Relaxed structures: FePtPdNi

Biaxial strain was applied to FePtPdNi in the (010) plane. Positive strain is tensile. Indices refer to the conventional cell of the ordered crystal (Pmmm). On the tetragonal axes of the simpler crystal in which Fe and Ni aren't told apart, (010) is of the type {100}. The atoms and the rest of the lattice relaxed, so that the only stress is the imposed one.

FePtPdNi (Pmmm), -3% biaxial strain in the (010) plane, spin-polarized, relaxed in PBEsol (VASP):
{"group": "Pmmm", "cell": {"a": 3.511, "b": 3.693, "c": 3.916}, "sites": [["Fe", "1a", 0, 0, 0], ["Ni", "1g", 0, 0.5, 0.5], ["Pd", "1f", 0.5, 0.5, 0], ["Pt", "1d", 0.5, 0, 0.5]]}

FePtPdNi (Pmmm), -4.5% biaxial strain in the (010) plane, spin-polarized, relaxed in PBEsol (VASP):
{"group": "Pmmm", "cell": {"a": 3.457, "b": 3.635, "c": 3.983}, "sites": [["Fe", "1a", 0, 0, 0], ["Ni", "1g", 0, 0.5, 0.5], ["Pd", "1f", 0.5, 0.5, 0], ["Pt", "1d", 0.5, 0, 0.5]]}

FePtPdNi (Pmmm), -4.5% biaxial strain in the (010) plane, other dimensions held, spin-polarized, relaxed in PBEsol (VASP):
{"group": "Pmmm", "cell": {"a": 3.457, "b": 3.635, "c": 3.787}, "sites": [["Fe", "1a", 0, 0, 0], ["Ni", "1g", 0, 0.5, 0.5], ["Pd", "1f", 0.5, 0.5, 0], ["Pt", "1d", 0.5, 0, 0.5]]}
